Tetragonal Ti6CoCu from first principles

The starting structure is a calculated one from the Alexandria database (agm005820762).

Our DFT code relaxed the cell in r2SCAN, with our DFT code's soft PAW datasets, plane waves to 500 eV, Gaussian smearing of 0.1 eV. That geometry also served for the hybrid HSE06 (our DFT code). A copy was also relaxed with PBEsol (our DFT code) and the machine-learned potential PET-OMat-S.

Computing times, on virtual CPUs of a shared AMD EPYC server
Method | k-points | One run
r2SCAN (our DFT code) | 9×9×9 | 63 s on 1 CPU
r2SCAN (VASP) | 9×9×9 | not given
PBEsol (our DFT code) | 9×9×9 | 46 s on 1 CPU
r2SCAN+rVV10 (our DFT code) | 9×9×9 | 41 s on 1 CPU
HSE06 (our DFT code) | 9×9×9 | 51 s on 12 CPUs
PET-OMat-S | n/a | under 1 s on 1 CPU
One run is the wall time to compute the 8-atom cell from scratch, at fixed geometry with those k-points, plus any analysis of its bands, orbitals and charges, which differs between methods.

The properties listed below are for a state with no moment on Co. HSE06 tends to make a metal's bands too wide and its moments too large, so a GGA is often nearer to measurement. The density of states is a broadened average over interpolated bands, and can be 20% or more from the value at the Fermi level itself.

The crystal is tetragonal (I4/mmm). Its primitive cell in extended XYZ format, in Å:
8
Lattice="0 -4.2082 0 -4.2082 0 0 2.1041 -2.1041 -6.8852" pbc="T T T"
Ti -2.104 -2.104 -3.448
Ti 0 -4.208 -3.437
Ti -2.104 -4.208 -5.344
Ti 0 -2.104 -1.541
Ti 0 -2.104 -5.344
Ti -2.104 -4.208 -1.541
Co 0 0 0
Cu -2.104 -2.104 0

Property | r2SCAN | HSE06 | PBEsol | PET-OMat-S
Formation energy (eV/atom) | −0.089 | n/a | −0.132 | −0.116
Volume per atom (Å³) | 15.24 | n/a | 14.80 | 15.42
Bulk modulus (GPa) | n/a | n/a | 139 | 119
Density of states at E_F (states/eV per atom) | 0.93 | 0.55 | 0.97 | n/a
Shear modulus (GPa) | n/a | n/a | 58 | 47
Debye temperature from elasticity (K) | n/a | n/a | 430 | 391
Highest phonon at Γ (cm⁻¹) | n/a | n/a | 293 | 271

It has no band gap in r2SCAN, and the states at the Fermi level are mainly Ti d. It has none in HSE06 either.

At 0 K, PBEsol finds no imaginary vibration at the zone centre.